Relaxed structures: WMo2ReS8

Shear strain was applied to WMo2ReS8 between [1-100] and [11-20]. The strain is the decrease of the right angle between them, in hundredths of a radian. Only the atoms relaxed in the strained cells.

WMo2ReS8 (P3m1), unstable to distortion according to a learned potential, relaxed in PBE+D3(BJ) (GPAW):
{"group": "P3m1", "cell": {"a": 3.147, "c": 24.022}, "sites": [["Mo", "1a", 0, 0, 0.8765], ["Mo", "1b", "1/3", "2/3", 0.6254], ["Re", "1b", "1/3", "2/3", 0.1243], ["S", "1a", 0, 0, 0.0592], ["S", "1a", 0, 0, 0.1892], ["S", "1a", 0, 0, 0.5602], ["S", "1a", 0, 0, 0.6907], ["S", "1b", "1/3", "2/3", 0.308], ["S", "1b", "1/3", "2/3", 0.4395], ["S", "1b", "1/3", "2/3", 0.8113], ["S", "1b", "1/3", "2/3", 0.9419], ["W", "1a", 0, 0, 0.3737]]}

WMo2ReS8 (P3m1), +1.5% shear strain between [1-100] and [11-20], relaxed in PBE+D3(BJ) (GPAW):
12
Lattice="2.737 1.5939 0 -2.7134 1.553 0 0 0 24.0222" pbc="T T T"
S 0.92 1.573 1.423
Re 0 0.001 2.987
S 0.92 1.573 4.544
S 0 0.007 7.399
W 0.92 1.582 8.979
S 0 0.007 10.557
S 0.92 1.573 13.459
Mo 0.024 3.145 15.025
S 0.92 1.573 16.593
S 0 0.006 19.488
Mo 0.92 1.582 21.055
S 0 0.006 22.624

WMo2ReS8 (P3m1), +3% shear strain between [1-100] and [11-20], relaxed in PBE+D3(BJ) (GPAW):
12
Lattice="2.7488 1.6143 0 -2.7016 1.5325 0 0 0 24.0222" pbc="T T T"
S 0.933 1.571 1.425
Re 0.048 3.146 2.987
S 0.933 1.57 4.543
S -0.001 0.015 7.398
W 0.931 1.592 8.977
S -0.001 0.015 10.556
S 0.933 1.572 13.459
Mo 0.048 3.142 15.025
S 0.933 1.572 16.592
S -0.001 0.014 19.489
Mo 0.932 1.591 21.056
S -0.001 0.014 22.626

WMo2ReS8 (P3m1), +4.5% shear strain between [1-100] and [11-20], relaxed in PBE+D3(BJ) (GPAW):
12
Lattice="2.7606 1.6347 0 -2.6898 1.5121 0 0 0 24.0222" pbc="T T T"
S 0.946 1.569 1.428
Re 0.071 3.146 2.987
S 0.946 1.568 4.539
S -0.002 0.023 7.397
W 0.942 1.601 8.976
S -0.002 0.023 10.555
S 0.946 1.572 13.459
Mo 0.072 3.14 15.025
S 0.946 1.572 16.592
S -0.002 0.022 19.491
Mo 0.943 1.6 21.057
S -0.002 0.021 22.627
